Triclinic AgAuBr2Cl2 from first principles

AgAuBr2Cl2 was built from AgAuCl4 (C2/c) by replacing 50% of the Cl by Br in an ordered pattern.

Method
Structure relaxed by r2SCAN+D3(BJ) in our DFT code. Relaxed separately: the hybrid HSE06+D3(BJ) (our DFT code) and rVV10 (our DFT code).

Computing times, on virtual CPUs of a shared Intel Xeon server
Method | k-points | One run
r2SCAN+D3(BJ) (our DFT code) | 7×7×2 | 2.9 min on 1 CPU
rVV10 (our DFT code) | 7×7×2 | 2.4 min on 1 CPU
r2SCAN+D3(BJ)-ATM+SOC (our DFT code) | 7×7×2 | 1.9 min on 6 CPUs
TASK (GPAW) | 7×7×2 | not given
r2SCANh (our DFT code) | 4×4×1 | 76 s on 2 CPUs
HSE06+D3(BJ) (our DFT code) | 5×5×2 | 2.1 min on 2 CPUs
One run is the wall time to compute the 12-atom cell from scratch, at fixed geometry with those k-points, plus any analysis of its bands, orbitals and charges, which differs between methods. Semilocal runs correct the energies, forces and stresses of HSE06+D3(BJ) (our DFT code) for a coarse k-mesh, and a single run's time leaves them out.

The formation energy's elemental references include the Br2 molecule. HSE06+D3(BJ) (our DFT code): In tests on layered crystals, this functional made a layer's own lattice about 1% too small, and put the layers about 3% too close. The HSE06+D3(BJ) k-mesh is coarse, which can put its gap about 0.05 eV off.

Structure
The crystal is triclinic (P-1). Its primitive cell in POSCAR format:
AgAuBr2Cl2
1.0
-2.1139 -6.4274 0.1812
1.9996 -6.3872 0.1801
0.059 6.5714 11.6627
Cl Br Ag Au
4 4 2 2
Direct
0.1024 0.1347 0.9122
0.8976 0.8653 0.0878
0.5511 0.1784 0.3544
0.4489 0.8216 0.6456
0.857 0.9038 0.5987
0.143 0.0962 0.4013
0.8144 0.4799 0.1551
0.1856 0.5201 0.8449
0.5197 0.5056 0.7583
0.4803 0.4944 0.2417
0 0 0.5
0 0 0

Properties
Property | Method and value
Band gap (eV) | r2SCAN+D3(BJ) gives 0.55, HSE06+D3(BJ) gives 1.56, rVV10 gives 0.24
Formation energy (eV/atom) | r2SCAN+D3(BJ) gives −0.518, HSE06+D3(BJ) gives −0.441, rVV10 gives −0.515
Volume per atom (Å³) | r2SCAN+D3(BJ) gives 26.02, HSE06+D3(BJ) gives 25.56, rVV10 gives 26.25
Bulk modulus (GPa) | rVV10 gives 23

In r2SCAN+D3(BJ) the gap is direct; the valence edge is mainly Br p and Ag d; the conduction edge is mainly Br p, Au d and Cl p.

Stability
At 0 K, r2SCAN+D3(BJ) finds no imaginary vibration at the zone centre.